Crystal record: Ti3Nb3C2As2 (Cm)

Ti3Nb3C2As2 was modelled from Nb3CAs (Cmcm) by replacing 50% of the Nb by Ti in an ordered pattern.

VASP relaxed the cell in r2SCAN, with PBE PAW potentials (C, Ti_sv, As, Nb_sv), a 520 eV cutoff, Gaussian smearing of 0.1 eV. A copy was also relaxed with PBEsol (GPAW) and the machine-learned potential PET-MAD-S 1.6.

Computing times, on virtual CPUs of a shared Intel Xeon server
Method | k-points | One run
r2SCAN (VASP) | 10×10×4 | not given
r2SCAN (GPAW) | 10×10×4 | 8.6 min on 8 CPUs
PBEsol (GPAW) | 10×10×4 | 4.1 min on 8 CPUs
mBEEF (VASP) | 10×10×4 | not given
PET-MAD-S 1.6 | n/a | under 1 s on 1 CPU
PBEsol+DMFT (w2dynamics) | 12×12×4 | not given
One run is the wall time to compute the 10-atom cell from scratch, at fixed geometry with those k-points, plus any analysis of its bands, orbitals and charges, which differs between methods. DMFT's k-points and times are for primitive cells, which can have fewer atoms, and one run covers its bands and all the iterations of its loop.

The formation energy's elemental references include diamond-cubic C. The density of states is a broadened average over interpolated bands, and can be 20% or more from the value at the Fermi level itself.

Property | Method and value
Formation energy (eV/atom) | r2SCAN gives −0.892, PBEsol gives −0.849, PET-MAD-S 1.6 gives −0.878
Volume per atom (Å³) | r2SCAN gives 14.21, PBEsol gives 13.85, PET-MAD-S 1.6 gives 14.16
Bulk modulus (GPa) | PET-MAD-S 1.6 gives 167
Density of states within 0.4 eV of E_F (states/eV per atom) | r2SCAN gives 0.47, PBEsol gives 0.48

It has no band gap in r2SCAN, and the states at the Fermi level are mainly Ti d and Nb d. Dynamical mean-field theory (PBEsol+DMFT in w2dynamics; U = 3 eV and J = 0.48 eV on Nb d; U = 3.7 eV and J = 0.57 eV on Ti d; a static U of 2 eV on As p) describes the paramagnet at 600 K. Such results depend on U and J, and some true Mott insulators stay metals. The paramagnet is a Fermi liquid. It has a mass enhancement of 1.1 and no large unscreened d moment.

At 0 K, PET-MAD-S 1.6 finds no imaginary vibration in a supercell of 80 atoms. Its r2SCAN energy of mixing from Nb3CAs and Ti3CAs in the Cmcm structure is −11 meV/atom.

data_Ti3Nb3C2As2
_symmetry_space_group_name_H-M 'Cm'
_symmetry_Int_Tables_number 8
_cell_length_a 10.371
_cell_length_b 3.33
_cell_length_c 8.227
_cell_angle_alpha 90
_cell_angle_beta 90.02
_cell_angle_gamma 90
loop_
_atom_site_label
_atom_site_fract_x
_atom_site_fract_y
_atom_site_fract_z
C1 0 0 0.9995
C2 0.9976 0 0.4983
As1 0.7499 0 0.2465
As2 0.2523 0 0.7569
Nb1 0.0547 0 0.2493
Nb2 0.9442 0 0.7499
Ti1 0.369 0 0.0526
Ti2 0.6308 0 0.9466
Nb3 0.6346 0 0.5541
Ti3 0.3669 0 0.4464